Relaxed structures from a DFT study of interstitial C in GeSe2 (I-42d)

They can include metastable forms and reference structures, such as a clean host or a free molecule. Learned potentials proposed many of the starting structures, and made any amorphous part.

A periodic cell (CGe16Se32, charge +2), relaxed in r2SCAN+rVV10:
49
Lattice="-11.5864 0 0 0 -11.5864 0 -5.7932 -5.7932 9.6418" pbc="T T T"
Ge -5.792 -0.056 0.043
C -10.618 -11.202 0.409
Se -9.619 -9.746 0.835
Ge -0.971 -11.301 0.912
Se -10.147 -4.304 1.085
Se -1.74 -1.876 1.079
Se -7.283 -7.201 1.217
Se -1.277 -7.243 1.151
Se -4.406 -4.36 1.156
Se -7.27 -1.441 1.25
Se -4.437 -10.136 1.277
Ge -11.229 -8.496 2.279
Ge -5.89 -8.68 2.421
Ge -11.676 -3.036 2.394
Ge -5.84 -2.957 2.408
Se -12.631 -10.233 3.191
Se -10.24 -13.124 3.534
Se -4.291 -7.238 3.487
Se -13.056 -4.507 3.648
Se -7.301 -4.398 3.579
Se -4.401 -13.148 3.671
Se -7.293 -10.083 3.697
Se -10.076 -7.104 3.746
Ge -2.969 -8.694 4.721
Ge -2.921 -3.02 4.792
Ge -8.739 -2.941 4.762
Ge -8.656 -8.611 4.945
Se -4.272 -10.298 5.776
Se -13.012 -13.153 5.942
Se -7.329 -13.058 5.954
Se -10.164 -10.083 6.034
Se -10.159 -4.368 6.008
Se -13.062 -7.453 6.083
Se -4.344 -4.479 6.05
Se -7.223 -7.168 6.176
Ge -14.415 -11.671 7.121
Ge -8.76 -11.624 7.177
Ge -14.397 -5.804 7.242
Ge -8.743 -5.745 7.327
Se -16.006 -13.024 8.231
Se -12.852 -15.976 8.291
Se -7.247 -10.166 8.286
Se -10.16 -13.062 8.434
Se -13.084 -10.198 8.391
Se -10.159 -7.272 8.452
Se -7.512 -15.808 8.695
Se -15.989 -6.793 8.899
Ge -5.764 -11.534 9.491
Ge -11.616 -11.614 9.598

A periodic cell (CGe16Se32, charge +4), relaxed in r2SCAN+rVV10:
49
Lattice="-11.5864 0 0 0 -11.5864 0 -5.7932 -5.7932 9.6418" pbc="T T T"
Ge -5.853 -11.495 0.071
Ge -5.875 -5.802 0.141
Ge -11.254 -5.899 0.179
Se -1.522 -2.524 0.359
Se -10.683 -10.395 0.809
Se -4.372 -10.146 1.333
Se -7.3 -7.293 1.28
Se -4.393 -4.415 1.348
Se -7.212 -1.384 1.315
Se -1.358 -7.053 1.369
Se -9.821 -4.469 1.373
Ge -11.615 -8.71 2.41
Ge -11.502 -3.195 2.404
Ge -5.792 -8.649 2.494
Ge -5.717 -2.799 2.49
Se -10.34 -12.982 3.414
Se -9.946 -7.382 3.515
Se -4.189 -12.986 3.624
Se -13.092 -4.435 3.608
Se -12.961 -10.169 3.656
Se -4.306 -7.24 3.663
Se -7.222 -4.141 3.759
Se -7.063 -10.171 3.865
Ge -8.805 -14.279 4.762
Ge -14.434 -8.694 4.848
Ge -14.411 -14.469 4.865
Ge -8.68 -8.845 4.853
Se -12.901 -7.246 5.933
Se -10.285 -4.152 5.911
Se -4.258 -10.265 5.956
Se -4.267 -4.381 6.047
Se -12.924 -13.076 6.075
Se -7.358 -12.885 6.093
Se -10.19 -9.934 6.272
Se -7.16 -6.751 6.288
Ge -14.399 -11.651 7.223
Ge -14.319 -5.8 7.18
Ge -8.909 -5.428 7.302
Ge -8.835 -11.529 7.352
Se -16.01 -13.105 8.295
Se -6.818 -10.103 8.433
Se -10.207 -7.058 8.385
Se -13.07 -15.864 8.489
Se -13.052 -10.183 8.503
Se -15.437 -7.445 8.543
Ge -6.059 -6.781 8.472
Se -10.1 -12.986 8.627
Se -7.662 -15.497 8.831
C -6.274 -16.561 9.286

A periodic cell (CGe16Se32), relaxed in r2SCAN+rVV10:
49
Lattice="-11.5864 0 0 0 -11.5864 0 -5.7932 -5.7932 9.6418" pbc="T T T"
Ge -5.751 -5.78 0.026
Ge -11.655 -11.516 0.143
C -10.743 -10.128 1.225
Se -8.989 -10.07 1.184
Se -4.374 -10.138 1.208
Se -7.217 -7.234 1.2
Se -1.51 -7.208 1.188
Se -10.192 -4.347 1.195
Se -4.299 -4.318 1.199
Se -7.209 -1.452 1.191
Se -1.513 -1.508 1.2
Ge -11.678 -8.762 2.301
Ge -5.795 -8.687 2.434
Ge -11.637 -2.912 2.414
Ge -5.757 -2.886 2.396
Se -10.184 -7.352 3.52
Se -10.178 -13.041 3.592
Se -4.357 -13.029 3.648
Se -13.112 -10.154 3.594
Se -4.359 -7.241 3.633
Se -7.245 -4.324 3.561
Se -13.047 -4.35 3.666
Se -7.158 -10.159 3.753
Ge -2.917 -14.483 4.84
Ge -8.733 -8.701 4.813
Ge -2.909 -8.691 4.832
Ge -8.697 -2.893 4.769
Se -13.06 -13.027 6.036
Se -7.276 -13.031 5.987
Se -10.166 -10.154 6.013
Se -13.066 -7.235 6.03
Se -7.272 -7.248 5.995
Se -10.116 -4.365 5.973
Se -4.367 -4.338 6.044
Se -4.333 -10.118 6.084
Ge -8.715 -11.595 7.214
Ge -14.507 -5.78 7.242
Ge -8.681 -5.786 7.218
Ge -14.482 -11.586 7.268
Se -12.892 -15.921 8.243
Se -15.956 -13.03 8.444
Se -10.14 -13.033 8.434
Se -7.261 -10.149 8.4
Se -10.122 -7.238 8.419
Se -7.281 -15.922 8.458
Se -13.029 -10.151 8.477
Se -15.925 -7.12 8.581
Ge -5.835 -11.589 9.631
Ge -11.571 -5.797 9.607

A periodic cell (CGe16Se32, charge -2), relaxed in r2SCAN+rVV10:
49
Lattice="-11.5864 0 0 0 -11.5864 0 -5.7932 -5.7932 9.6418" pbc="T T T"
Ge -11.456 -11.65 0.14
Ge -5.849 -11.573 0.119
Se -1.878 -7.087 0.462
Se -4.108 -4.742 0.537
Se -4.403 -10.098 1.313
Se -1.383 -1.509 1.29
Se -10.004 -10.336 1.406
Se -7.379 -7.148 1.449
Se -10.205 -4.513 1.398
Se -7.255 -1.357 1.379
Ge -11.538 -8.521 2.102
Ge -5.714 -3.093 2.211
Ge -5.818 -8.614 2.49
Ge -11.583 -2.952 2.538
Se -4.366 -13.126 3.587
Se -12.846 -10.029 3.568
Se -4.286 -7.194 3.619
Se -10.137 -7.265 3.68
Se -13.061 -4.389 3.705
Se -7.302 -4.279 3.69
Se -10.189 -13.08 3.779
Se -7.215 -10.044 3.75
Ge -14.348 -8.682 4.714
Ge -2.972 -2.918 4.832
Ge -8.718 -8.604 4.912
Ge -8.664 -14.469 4.956
Se -4.272 -10.133 5.82
Se -13.092 -13.073 6.048
Se -7.176 -12.995 6.076
Se -10.045 -10.129 6.139
Se -13.016 -7.226 6.057
Se -7.24 -7.162 6.111
Se -4.357 -4.39 6.097
Se -10.104 -4.336 6.191
Ge -14.546 -11.564 7.16
Ge -8.329 -11.274 7.291
Ge -14.465 -5.807 7.292
Ge -8.666 -5.777 7.385
Se -6.737 -9.752 8.138
Se -10.473 -13.209 8.338
Se -13.022 -15.921 8.477
Se -15.938 -12.952 8.47
Se -13.18 -10.137 8.451
Se -15.871 -7.295 8.476
Se -7.16 -15.997 8.611
Se -10.132 -7.21 8.588
C -9.054 -11.982 8.968
Ge -5.868 -11.431 9.528
Ge -11.839 -11.727 9.575

A periodic cell (CGe16Se32, charge -1, atomic moments summing to 0.6 μB), relaxed in r2SCAN+rVV10:
49
Lattice="-11.5864 0 0 0 -11.5864 0 -5.7932 -5.7932 9.6418" pbc="T T T"
Ge -0.05 -5.838 0.037
Ge -0.08 -11.441 0.124
Ge -5.755 -5.801 0.085
Se -1.533 -1.504 1.123
C -10.793 -10.108 1.208
Se -8.99 -10.054 1.154
Se -4.362 -10.149 1.214
Se -7.256 -7.314 1.174
Se -10.202 -4.353 1.204
Se -4.268 -4.301 1.19
Se -7.22 -1.418 1.195
Se -1.52 -7.198 1.278
Ge -11.681 -8.821 2.327
Ge -5.805 -8.71 2.446
Ge -11.649 -2.865 2.362
Ge -5.744 -2.864 2.357
Se -10.153 -13.019 3.525
Se -7.221 -4.303 3.528
Se -13.14 -10.167 3.64
Se -10.192 -7.394 3.554
Se -4.353 -7.259 3.621
Se -13.04 -4.295 3.65
Se -4.364 -13.019 3.651
Se -7.029 -10.134 3.9
Ge -8.698 -2.885 4.729
Ge -2.916 -14.454 4.844
Ge -8.705 -8.723 4.818
Ge -2.949 -8.722 4.867
Se -10.141 -4.361 5.877
Se -7.268 -13.051 5.981
Se -10.155 -10.166 6.022
Se -13.083 -7.248 6.009
Se -7.287 -7.237 6.015
Se -4.347 -4.336 6.026
Se -13.063 -13.014 6.057
Se -4.371 -10.124 6.167
Ge -8.717 -11.624 7.213
Ge -14.482 -5.769 7.239
Ge -8.713 -5.754 7.182
Ge -14.494 -11.587 7.308
Se -12.786 -15.957 8.133
Se -7.328 -15.9 8.427
Se -7.246 -10.201 8.405
Se -10.117 -7.223 8.41
Se -15.939 -13.053 8.497
Se -10.139 -13.033 8.454
Se -13.021 -10.174 8.502
Se -15.95 -7.068 8.552
Ge -11.569 -5.787 9.598

A periodic cell (CGe16Se32, charge +1, atomic moments summing to 0.7 μB), relaxed in r2SCAN+rVV10:
49
Lattice="-11.5864 0 0 0 -11.5864 0 -5.7932 -5.7932 9.6418" pbc="T T T"
Ge -11.62 -11.49 0.079
C -10.703 -10.137 1.222
Se -8.948 -10.095 1.193
Se -4.356 -10.126 1.21
Se -1.464 -7.29 1.162
Se -7.245 -7.237 1.248
Se -10.186 -4.347 1.199
Se -4.378 -4.337 1.192
Se -7.239 -1.444 1.153
Se -1.46 -1.413 1.223
Ge -11.638 -8.786 2.344
Ge -5.768 -8.675 2.444
Ge -11.624 -2.899 2.409
Ge -5.808 -2.889 2.417
Se -10.118 -7.355 3.488
Se -10.183 -13.041 3.617
Se -4.369 -13.028 3.614
Se -13.088 -10.166 3.613
Se -4.338 -7.223 3.632
Se -13.062 -4.342 3.615
Se -7.271 -4.326 3.598
Se -7.17 -10.153 3.734
Ge -14.48 -8.681 4.829
Ge -8.723 -2.893 4.809
Ge -2.93 -2.898 4.808
Ge -8.729 -8.705 4.853
Se -13.08 -13.031 6.013
Se -7.29 -13.04 6.027
Se -10.179 -10.153 6.024
Se -7.255 -7.253 6.006
Se -13.041 -7.233 6.031
Se -10.133 -4.399 5.994
Se -4.374 -4.338 6.027
Se -4.343 -10.097 6.059
Ge -14.509 -11.588 7.237
Ge -8.728 -11.592 7.238
Ge -14.5 -5.772 7.201
Ge -8.675 -5.801 7.23
Se -12.929 -15.909 8.293
Se -7.268 -15.902 8.432
Se -15.97 -13.026 8.429
Se -10.16 -13.045 8.441
Se -13.055 -10.15 8.443
Se -7.278 -10.147 8.434
Se -10.113 -7.248 8.447
Se -15.885 -7.12 8.573
Ge -11.599 -11.588 9.629
Ge -5.83 -11.586 9.635
Ge -11.553 -5.789 9.616

A periodic cell (CGe16Se32, charge +2), relaxed in r2SCAN+rVV10:
49
Lattice="-11.5864 0 0 0 -11.5864 0 -5.7932 -5.7932 9.6418" pbc="T T T"
Ge -5.762 -11.586 0.002
Ge -11.568 -11.459 0.051
Se -1.418 -7.358 1.129
C -10.618 -10.127 1.221
Se -8.863 -10.111 1.209
Se -4.347 -10.121 1.213
Se -10.185 -4.345 1.189
Se -4.463 -4.331 1.173
Se -7.3 -1.411 1.173
Se -1.408 -1.338 1.244
Se -7.298 -7.264 1.252
Ge -11.588 -8.801 2.368
Ge -5.758 -8.661 2.436
Ge -11.616 -2.899 2.404
Ge -5.869 -2.888 2.449
Se -10.079 -7.35 3.482
Se -10.163 -13.056 3.624
Se -4.382 -13.034 3.59
Se -13.065 -10.165 3.618
Se -4.323 -7.197 3.593
Se -13.068 -4.346 3.583
Se -7.293 -4.347 3.634
Se -7.161 -10.138 3.742
Ge -14.469 -8.661 4.804
Ge -2.938 -2.904 4.778
Ge -8.731 -8.699 4.886
Ge -8.751 -2.919 4.854
Se -13.098 -13.031 5.983
Se -10.184 -10.155 6.032
Se -4.362 -10.06 6.021
Se -7.245 -7.261 6.035
Se -13.019 -7.225 6.018
Se -10.163 -4.447 6.028
Se -4.374 -4.341 6.011
Se -7.311 -13.06 6.059
Ge -14.538 -11.579 7.187
Ge -14.492 -5.77 7.169
Ge -8.741 -11.592 7.259
Ge -8.676 -5.817 7.268
Se -12.937 -15.908 8.313
Se -7.248 -15.89 8.424
Se -15.974 -13.015 8.409
Se -13.084 -10.152 8.408
Se -10.176 -13.048 8.456
Se -7.294 -10.138 8.454
Se -10.114 -7.27 8.499
Se -15.856 -7.116 8.564
Ge -11.656 -11.601 9.597
Ge -5.827 -11.58 9.626

A periodic cell (CGe16Se32, charge -2), relaxed in r2SCAN+rVV10:
49
Lattice="-11.5864 0 0 0 -11.5864 0 -5.7932 -5.7932 9.6418" pbc="T T T"
Ge -0.07 -5.881 0.047
Ge -0.471 -0.061 0.069
Se -3.577 -10.363 0.503
Se -10.509 -10.22 1.187
Se -10.177 -4.43 1.201
Se -4.293 -4.346 1.2
Se -7.185 -7.139 1.257
Se -6.982 -1.295 1.328
Se -1.575 -7.148 1.384
Se -1.577 -1.674 1.42
Ge -5.663 -8.896 2.103
Ge -11.736 -8.678 2.494
Ge -11.56 -3.012 2.506
Ge -5.704 -2.942 2.462
Se -7.417 -10.064 3.4
Se -4.508 -7.31 3.644
Se -7.164 -4.386 3.635
Se -10.073 -13.193 3.657
Se -4.288 -13.106 3.733
Se -10.264 -7.246 3.671
Se -13.132 -10.088 3.777
Se -12.985 -4.415 3.794
Ge -8.705 -8.699 4.754
Ge -3.086 -8.65 4.893
Ge -14.402 -14.51 4.952
Ge -8.559 -2.982 4.959
Se -7.228 -12.72 5.704
Se -10.156 -10.144 6.003
Se -7.212 -7.276 5.958
Se -10.038 -4.486 6.028
Se -4.43 -10.202 6.097
Se -4.319 -4.312 6.147
Se -13.033 -13.014 6.166
Se -13.23 -7.291 6.191
Ge -8.684 -11.574 7.17
Ge -14.522 -11.564 7.348
Ge -8.715 -6.041 7.307
Ge -14.558 -5.768 7.43
Se -7.185 -15.046 7.903
Se -10.364 -7.553 8.124
Se -15.987 -13.087 8.457
Se -10.051 -13.033 8.451
Se -7.246 -10.191 8.46
Se -13.023 -10.081 8.456
Se -12.958 -16.014 8.599
Se -16.15 -7.132 8.56
C -7.836 -16.623 8.788
Ge -11.276 -5.912 9.523
Ge -11.575 -11.577 9.625

A periodic cell (CGe16Se32, charge -2), relaxed in r2SCAN+rVV10:
49
Lattice="-11.5864 0 0 0 -11.5864 0 -5.7932 -5.7932 9.6418" pbc="T T T"
Ge -0.087 -5.841 0.024
Ge -5.821 -5.824 0.432
Se -4.146 -4.014 1.013
Se -1.481 -1.367 1.017
C -10.771 -9.962 1.086
Se -7.549 -7.824 1.142
Se -4.396 -10.228 1.189
Se -10.253 -4.315 1.16
Se -7.205 -1.417 1.171
Se -1.575 -7.15 1.301
Se -9.048 -10.138 1.623
Ge -11.76 -8.813 2.288
Ge -11.671 -2.78 2.292
Ge -5.648 -2.803 2.308
Ge -5.902 -8.854 2.438
Se -7.165 -4.322 3.389
Se -10.124 -12.991 3.46
Se -4.438 -7.293 3.497
Se -13.23 -10.2 3.567
Se -10.302 -7.452 3.621
Se -13.06 -4.191 3.603
Se -4.409 -12.915 3.706
Se -6.942 -10.225 4.078
Ge -8.661 -2.907 4.61
Ge -2.928 -14.366 4.833
Ge -8.76 -8.831 4.786
Ge -3.018 -8.726 4.797
Se -10.151 -4.331 5.766
Se -7.357 -7.252 5.939
Se -13.147 -7.216 5.897
Se -7.337 -13.084 5.964
Se -4.365 -4.302 5.952
Se -13.07 -13.017 6.126
Se -10.214 -10.216 6.054
Se -4.354 -10.132 6.203
Ge -8.755 -5.741 7.092
Ge -14.508 -5.744 7.154
Ge -8.833 -11.719 7.271
Ge -14.442 -11.533 7.404
Se -12.872 -15.931 8.123
Se -7.366 -15.843 8.308
Se -7.271 -10.251 8.333
Se -10.17 -7.214 8.285
Se -15.925 -13.055 8.545
Se -15.947 -7.032 8.509
Se -10.206 -13.044 8.597
Se -12.953 -10.171 8.553
Ge -11.611 -5.795 9.524
Ge -5.813 -17.085 9.626

A periodic cell (CGe32Se64, charge +2), relaxed in r2SCAN+rVV10:
97
Lattice="0 -11.5864 -9.6418 -11.5864 0 -9.6418 11.5864 0 -9.6418" pbc="T T T"
Se -1.025 -10.246 -25.793
Se -4.28 -10.302 -23.102
Se -1.428 -7.392 -23.068
Se 1.452 -10.052 -22.939
Ge 2.84 -11.563 -21.737
Ge 8.561 -11.585 -21.608
Ge -8.521 -11.467 -21.633
Ge 2.912 -5.785 -21.634
Se -6.914 -10.069 -20.625
Se -4.342 -7.287 -20.574
Se -1.41 -4.498 -20.63
Se 4.273 -10.162 -20.471
Se -1.422 -10.129 -20.54
Se 1.469 -7.295 -20.513
Ge -5.614 -11.552 -19.281
Ge 0.006 -11.57 -19.29
Ge -0.006 -5.896 -19.309
Ge 5.797 -5.787 -19.214
C -10.611 -11.174 -18.908
Se -9.617 -9.727 -18.459
Ge 10.633 -11.305 -18.411
Se -1.693 -1.913 -18.298
Se 7.081 -10.174 -18.06
Se 1.427 -10.12 -18.074
Se -1.474 -7.291 -18.089
Se -7.168 -7.2 -18.102
Se -4.345 -4.372 -18.089
Se 1.393 -4.38 -18.13
Se -4.229 -10.094 -18.04
Se 4.292 -7.201 -18.033
Ge -5.732 -8.657 -16.894
Ge 5.651 -8.73 -16.869
Ge -5.826 -2.955 -16.875
Ge -0.085 -3.017 -16.882
Ge -0.041 -8.72 -16.846
Se 7.286 -7.312 -15.829
Se 1.35 -1.449 -15.812
Se -7.254 -10.077 -15.73
Se 4.319 -4.265 -15.737
Se -1.435 -10.15 -15.575
Se 4.274 -10.149 -15.587
Se 1.383 -7.261 -15.632
Se -4.326 -7.244 -15.623
Se -10.016 -7.123 -15.593
Se -7.27 -4.354 -15.613
Se -1.452 -4.449 -15.591
Se -4.396 -1.531 -15.638
Ge 8.608 -8.736 -14.571
Ge 2.859 -2.824 -14.562
Ge -2.915 -2.96 -14.46
Ge -2.914 -8.71 -14.403
Ge 2.83 -8.677 -14.421
Ge -8.596 -8.635 -14.412
Ge -8.681 -2.877 -14.408
Se -1.42 -1.46 -13.37
Se 4.28 -1.354 -13.377
Se 4.341 -7.235 -13.308
Se 7.298 -4.402 -13.341
Se 1.468 -4.29 -13.33
Se -4.408 -10.131 -13.232
Se -7.179 -7.202 -13.18
Se -4.341 -4.372 -13.199
Se 1.465 -10.134 -13.111
Se -1.47 -7.314 -13.141
Se -10.111 -4.276 -13.139
Se -7.23 -1.483 -13.129
Ge 8.702 -5.906 -12.178
Ge 2.964 -5.694 -12.147
Ge -2.797 -0.038 -12.095
Ge -2.898 -5.81 -11.986
Se 1.458 -7.078 -10.941
Se -1.476 -4.278 -10.858
Se 4.431 -4.306 -10.925
Se -4.235 -1.452 -10.858
Se 1.408 -1.425 -10.903
Se -7.24 -4.354 -10.767
Se 7.115 -1.482 -10.847
Se -4.324 -7.235 -10.733
Se -1.778 -10.055 -10.605
Se -10.103 -0.954 -10.403
Ge 5.841 -5.787 -9.728
Ge 0.073 -5.614 -9.694
Ge 5.662 -0.062 -9.623
Se -1.259 -7.196 -8.503
Se -4.337 -4.331 -8.389
Se 1.516 -4.235 -8.439
Se 4.27 -1.512 -8.386
Se -1.413 -1.413 -8.402
Se -7.123 -1.345 -8.442
Ge 0.351 -8.49 -7.391
Ge -5.739 -2.844 -7.204
Ge 0.061 -2.822 -7.197
Se -1.368 -4.271 -5.986
Se -4.307 -1.421 -5.962
Se 1.466 -1.397 -5.928
Ge -2.837 -2.859 -4.777
Se -1.476 -1.395 -3.468

A periodic cell (CGe32Se64), relaxed in r2SCAN+rVV10:
97
Lattice="0 -11.5864 -9.6418 -11.5864 0 -9.6418 11.5864 0 -9.6418" pbc="T T T"
Ge -0.07 -11.52 -28.776
Se -1.511 -10.158 -25.347
Ge 2.864 -8.712 -24.12
Se 1.432 -10.162 -22.917
Se -4.325 -10.127 -22.883
Se -1.447 -7.241 -22.926
Ge 8.697 -11.583 -21.678
Ge -2.888 -5.805 -21.707
Ge 2.87 -5.796 -21.699
Se -7.089 -10.141 -20.669
Se -1.444 -10.148 -20.485
Se 4.329 -10.148 -20.504
Se -4.337 -7.228 -20.488
Se 1.438 -7.242 -20.487
Se -1.448 -4.366 -20.498
Ge 5.775 -11.585 -19.29
Ge -5.748 -5.777 -19.254
Ge -0.007 -5.802 -19.282
Ge 5.777 -5.804 -19.287
C -10.736 -10.136 -18.063
Se -8.979 -10.11 -18.098
Se -4.345 -10.139 -18.077
Se 1.439 -10.139 -18.075
Se 7.206 -10.14 -18.076
Se -7.211 -7.231 -18.074
Se -1.445 -7.247 -18.075
Se 4.339 -7.246 -18.072
Se 1.419 -4.351 -18.067
Se -4.323 -4.287 -18.076
Se -1.507 -1.509 -18.068
Ge 11.512 -8.768 -16.988
Ge -5.774 -8.686 -16.86
Ge -0.004 -8.693 -16.872
Ge 5.771 -8.698 -16.863
Ge -0.035 -2.914 -16.864
Se -10.163 -7.362 -15.779
Se -1.453 -10.131 -15.67
Se 1.437 -7.252 -15.66
Se 7.219 -7.263 -15.655
Se -4.333 -7.244 -15.668
Se -7.247 -4.334 -15.667
Se 4.347 -4.324 -15.692
Se 1.418 -1.468 -15.668
Se 4.326 -10.136 -15.649
Se -1.456 -4.352 -15.63
Se -4.378 -1.451 -15.618
Se -7.117 -10.148 -15.518
Ge -2.891 -8.69 -14.459
Ge 2.88 -8.691 -14.452
Ge 8.693 -8.694 -14.471
Ge 2.899 -2.894 -14.477
Ge -2.91 -2.9 -14.448
Se -4.326 -10.145 -13.262
Se -7.297 -7.242 -13.283
Se -1.46 -7.242 -13.25
Se 4.332 -7.246 -13.256
Se -10.156 -4.35 -13.26
Se -1.456 -1.459 -13.253
Se 4.328 -1.44 -13.272
Se 1.434 -10.117 -13.226
Se -4.348 -4.346 -13.242
Se 1.476 -4.343 -13.247
Se 7.258 -4.34 -13.25
Se -7.296 -1.457 -13.229
Ge -2.884 -0.002 -12.053
Ge 2.881 -0.005 -12.058
Ge 2.868 -11.572 -12.029
Ge -2.91 -5.801 -12.049
Ge 2.911 -5.796 -12.034
Se -4.372 -7.241 -10.865
Se 1.432 -7.229 -10.851
Se -1.452 -4.356 -10.865
Se 7.222 -1.432 -10.862
Se -1.5 -10.131 -10.794
Se -7.263 -4.366 -10.847
Se 4.358 -4.365 -10.823
Se -4.319 -1.45 -10.845
Se 1.442 -1.445 -10.847
Se -10.142 -1.328 -10.7
Ge -5.766 -0.009 -9.658
Ge -0.018 -5.791 -9.641
Ge 0.002 -0.002 -9.639
Se -7.209 -1.461 -8.451
Se -1.491 -7.203 -8.447
Se -4.345 -4.374 -8.45
Se 1.429 -4.346 -8.44
Se -1.44 -1.447 -8.437
Se 4.345 -1.446 -8.434
Ge -5.76 -2.903 -7.247
Ge -0.004 -2.897 -7.23
Ge 5.788 -2.883 -7.218
Se -1.455 -4.329 -6.022
Se -4.337 -1.46 -6.019
Se 1.444 -1.46 -6.025
Ge -2.886 -2.888 -4.804
Ge 2.878 -2.908 -4.815
Se -1.446 -1.449 -3.588

A periodic cell (CGe32Se64, charge -2), relaxed in r2SCAN+rVV10:
97
Lattice="0 -11.5864 -9.6418 -11.5864 0 -9.6418 11.5864 0 -9.6418" pbc="T T T"
Se -1.571 -10.166 -25.336
Ge 2.845 -8.794 -24.158
Ge -2.894 -8.691 -24.079
Se 1.408 -10.196 -22.881
Se -1.482 -7.195 -22.913
Se -4.341 -10.08 -22.814
Ge -2.917 -11.581 -21.668
Ge -2.963 -5.843 -21.618
Se -7.095 -10.209 -20.686
Se 4.327 -10.131 -20.528
Se 1.443 -7.212 -20.488
Se -1.439 -4.363 -20.531
Se -1.471 -10.15 -20.449
Se -4.364 -7.184 -20.336
Ge -0.017 -11.585 -19.257
Ge 5.801 -11.538 -19.31
Ge 0.007 -5.755 -19.293
Ge -5.864 -5.844 -18.889
Se -4.218 -4.057 -18.227
Se -1.408 -1.373 -18.165
Se 1.432 -10.133 -18.067
Se 7.238 -10.078 -18.12
C -10.687 -9.972 -18.14
Se -7.513 -7.877 -18.111
Se -1.428 -7.202 -18.082
Se 4.35 -7.231 -18.109
Se 1.428 -4.308 -18.072
Se -4.363 -10.269 -18.022
Se -8.985 -10.175 -17.525
Ge 11.482 -8.796 -16.996
Ge 5.798 -8.661 -16.882
Ge 0.014 -8.648 -16.888
Ge 5.807 -2.925 -16.875
Ge -5.672 -2.824 -16.904
Ge -0.021 -2.813 -16.918
Ge -5.848 -8.848 -16.814
Se -4.376 -7.225 -15.854
Se -7.168 -4.339 -15.796
Se -1.466 -10.061 -15.7
Se 4.329 -10.097 -15.701
Se 1.468 -7.219 -15.679
Se 4.336 -4.344 -15.665
Se 1.458 -1.443 -15.659
Se -10.292 -7.405 -15.64
Se 7.21 -7.245 -15.622
Se -1.406 -4.259 -15.649
Se -4.357 -1.365 -15.567
Se -6.89 -10.179 -15.148
Ge 2.908 -8.66 -14.457
Ge -2.944 -8.604 -14.547
Ge -2.876 -2.834 -14.463
Ge 2.864 -2.93 -14.444
Ge 8.677 -2.903 -14.405
Se -1.488 -7.166 -13.354
Se 1.476 -10.158 -13.312
Se -4.297 -10.115 -13.311
Se -7.345 -7.261 -13.292
Se -10.128 -4.315 -13.303
Se -4.329 -4.304 -13.293
Se -7.255 -1.482 -13.325
Se 4.327 -7.248 -13.201
Se 1.451 -4.41 -13.244
Se 7.234 -4.315 -13.175
Se 4.293 -1.525 -13.179
Se -1.442 -1.417 -13.215
Ge -2.831 -11.509 -12.072
Ge -8.717 -5.786 -12.089
Ge -2.908 -5.757 -12.088
Ge 2.864 -0.021 -12.028
Ge 2.919 -5.782 -11.946
Se -1.446 -10.046 -10.874
Se -4.37 -7.21 -10.917
Se -1.432 -4.367 -10.863
Se -7.265 -4.348 -10.872
Se 7.249 -1.353 -10.92
Se 1.433 -7.278 -10.79
Se 4.395 -4.406 -10.794
Se -4.316 -1.484 -10.829
Se 1.446 -1.45 -10.777
Se -10.129 -1.281 -10.745
Ge -5.805 -5.782 -9.68
Ge -5.804 -0.058 -9.65
Ge 0.079 -11.316 -9.564
Ge -0.046 -5.847 -9.616
Se -1.539 -7.172 -8.374
Se -4.349 -4.379 -8.447
Se 1.403 -4.374 -8.443
Se -7.243 -1.519 -8.441
Se -1.457 -1.442 -8.406
Se 4.403 -1.361 -8.389
Ge -0.024 -2.925 -7.234
Se 1.469 -1.501 -6.077
Se -1.473 -4.335 -5.993
Se -4.344 -1.481 -6.015
Ge 2.941 -2.953 -4.908
Se -1.434 -1.442 -3.613
Ge 2.915 -0.02 -2.457
